Relaxed structures: CdZnTe2

Biaxial strain was applied to CdZnTe2 in the (0001) plane. Positive strain is tensile. Indices refer to the conventional cell of the ordered crystal (R3m). On the cubic axes of the simpler crystal in which Zn and Cd aren't told apart, (0001) is of the type {111}. The atoms and the rest of the lattice relaxed, so that the only stress is the imposed one.

CdZnTe2 (R3m), -2% biaxial strain in the (0001) plane, relaxed in PBE:
{"group": "R3m", "cell": {"a": 4.426, "c": 22.573}, "sites": [["Cd", "3a", 0, 0, 0.2527], ["Te", "3a", 0, 0, 0.3787], ["Te", "3a", 0, 0, 0.8684], ["Zn", "3a", 0, 0, 0.7502]]}

CdZnTe2 (R3m), -1% biaxial strain in the (0001) plane, relaxed in PBE:
{"group": "R3m", "cell": {"a": 4.471, "c": 22.421}, "sites": [["Cd", "3a", 0, 0, 0.252], ["Te", "3a", 0, 0, 0.3791], ["Te", "3a", 0, 0, 0.869], ["Zn", "3a", 0, 0, 0.7499]]}

CdZnTe2 (R3m), +1% biaxial strain in the (0001) plane, relaxed in PBE:
{"group": "R3m", "cell": {"a": 4.562, "c": 22.127}, "sites": [["Cd", "3a", 0, 0, 0.2508], ["Te", "3a", 0, 0, 0.3798], ["Te", "3a", 0, 0, 0.8701], ["Zn", "3a", 0, 0, 0.7493]]}

CdZnTe2 (R3m), +2% biaxial strain in the (0001) plane, relaxed in PBE:
{"group": "R3m", "cell": {"a": 4.607, "c": 21.985}, "sites": [["Cd", "3a", 0, 0, 0.2502], ["Te", "3a", 0, 0, 0.3801], ["Te", "3a", 0, 0, 0.8707], ["Zn", "3a", 0, 0, 0.749]]}

CdZnTe2 (R3m), +2% biaxial strain in the (0001) plane, other dimensions held, relaxed in PBE:
{"group": "R3m", "cell": {"a": 4.607, "c": 22.278}, "sites": [["Cd", "3a", 0, 0, 0.2505], ["Te", "3a", 0, 0, 0.3797], ["Te", "3a", 0, 0, 0.8703], ["Zn", "3a", 0, 0, 0.7494]]}
